Computed properties of EuHfO2S (P4/mmm)

EuHfO2S was derived from EuTiO2S (P4/mmm; itself made from EuTiO3 by substitution) by replacing Ti by Hf.

Structure relaxed by PBEsol in the program VASP. Relaxed separately: the machine-learned potential MACE-MPA-0.

Computing times, on virtual CPUs of a shared server
Method | k-points | One run
PBEsol (VASP) | 10×10×8 | 4.2 min on 4 CPUs
MACE-MPA-0 | n/a | under 1 s on 1 CPU
One run is the wall time to compute the 5-atom cell from scratch, at fixed geometry with those k-points, plus any analysis of its bands, orbitals and charges, which differs between methods.

A machine-learned potential finds that this structure, once disturbed, distorts and gains at least 184 meV per atom. The formation energy's elemental references include the S8 molecule. PBEsol: Without U the 4f levels lie too near the Fermi level. The spins were started parallel, and another order may lie lower.

The crystal is tetragonal, P4/mmm (No. 123), with a = 4.076 Å, c = 5.041 Å. Its sites are O 2e (0, 1/2, 1/2); S 1c (1/2, 1/2, 0); Hf 1d (1/2, 1/2, 1/2); Eu 1a (0, 0, 0). Eu has 4 S at 2.88 Å; Hf has 4 O at 2.04 and 2 S at 2.52 Å.

At 0 K, MACE-MPA-0 finds it unstable, with imaginary vibration at the zone centre (down to 152i cm⁻¹).

Property | Method and value
Formation energy (eV/atom) | PBEsol gives −2.793
Spin moment per atom (μB) | PBEsol gives 1.40
Volume per atom (Å³) | PBEsol gives 16.75, MACE-MPA-0 gives 17.31
Bulk modulus (GPa) | MACE-MPA-0 gives 100

It has no band gap in PBEsol.